Crystal record: Zr6Co7Sn16 (Fm-3m)

The starting structure is that of Zr6Ru7Al16 (Fm-3m), with Ru replaced by Co, and Al replaced by Sn.

Method
VASP relaxed the atoms and the lattice in PBE, with PBE PAW potentials (Co, Zr_sv, Sn_d), a 520 eV cutoff, Gaussian smearing of 0.1 eV and 4×4×4 k-points along the computed cell's own vectors. The spins are collinear and spin–orbit coupling is left out, so no moment has an orbital part. An atom's moment is the part within a sphere round it, so the atoms' moments needn't add up to the cell's. In a test, such moments on V to Ni lay typically 0.2 to 0.4 μB from measured ordered moments. In a test, a search of spin orders like the one below ended with antiparallel spins for three in four known antiferromagnets, and with parallel ones for seven in eight ferromagnets.

Computing times, on virtual CPUs of a shared Intel Xeon server
Method | k-points | Work | Runs | Total CPU time
PBE (VASP) | 4×4×4 | 1 cell of 29 atoms, relaxed | 5 | 11 h
A total includes any relaxation, mostly from another method's geometry, and further runs for band edges, spin states, other properties or references, whose cells and meshes can differ.

The PBE formation energy is against the pure elements, each relaxed by the same method, and has no fitted corrections. In a test on known compounds, such values lay typically 0.05 eV per atom from measured enthalpies, and over 0.18 in one case of ten. It doesn't show whether the crystal is stable against other compounds.

Results
Property | Method and value
Net spin moment of the 29-atom cell | PBE gives 3.79 μB
Formation energy | PBE gives −0.062 eV/atom
Volume | PBE gives 19.73 Å³ per atom

In PBE the state given has parallel spins, and no gap or one of under 0.1 eV. Its spins started with sizes of 2.5 μB on Co. The crystal was first relaxed from a start with parallel spins, and two other patterns of signs were then tried at that geometry. The first state is the one given. The nearest other had no atom with a moment of 0.1 μB or more, with a net moment of 0.00 μB for this cell, and lay 10 meV per atom of Co above it. So small a difference leaves the true order open. The relaxation kept the symmetry of the atoms and their starting spins. Any distortions of under 0.02 Å were then averaged out.

Structure
The crystal is cubic (Fm-3m). Its 29-atom cell in JSON:
{"lattice_angstrom": [[0.0, 6.5896, 6.5896], [6.5896, 0.0, 6.5896], [6.5896, 6.5896, 0.0]], "species": ["Co", "Co", "Co", "Co", "Co", "Co", "Co", "Zr", "Zr", "Zr", "Zr", "Zr", "Zr", "Sn", "Sn", "Sn", "Sn", "Sn", "Sn", "Sn", "Sn", "Sn", "Sn", "Sn", "Sn", "Sn", "Sn", "Sn", "Sn"], "fractional": [[0.5, 0.0, 0.0], [0.0, 0.5, 0.5], [0.0, 0.5, 0.0], [0.0, 0.0, 0.5], [0.5, 0.0, 0.5], [0.5, 0.5, 0.0], [0.0, 0.0, 0.0], [0.7016, 0.2984, 0.2984], [0.2984, 0.7016, 0.7016], [0.2984, 0.7016, 0.2984], [0.2984, 0.2984, 0.7016], [0.7016, 0.2984, 0.7016], [0.7016, 0.7016, 0.2984], [0.3457, 0.3457, 0.3457], [0.3457, 0.3457, 0.963], [0.963, 0.3457, 0.3457], [0.3457, 0.963, 0.3457], [0.6543, 0.6543, 0.6543], [0.6543, 0.6543, 0.037], [0.6543, 0.037, 0.6543], [0.037, 0.6543, 0.6543], [0.118, 0.118, 0.118], [0.118, 0.118, 0.646], [0.646, 0.118, 0.118], [0.118, 0.646, 0.118], [0.882, 0.882, 0.882], [0.882, 0.882, 0.354], [0.882, 0.354, 0.882], [0.354, 0.882, 0.882]]}

Spin moments in μB, in the same order of atoms:
PBE: 0.44 0.44 0.44 0.44 0.44 0.44 0.62 0.09 0.09 0.09 0.09 0.09 0.09 −0.01 −0.01 −0.01 −0.01 −0.01 −0.01 −0.01 −0.01 0.00 0.00 0.00 0.00 0.00 0.00 0.00 0.00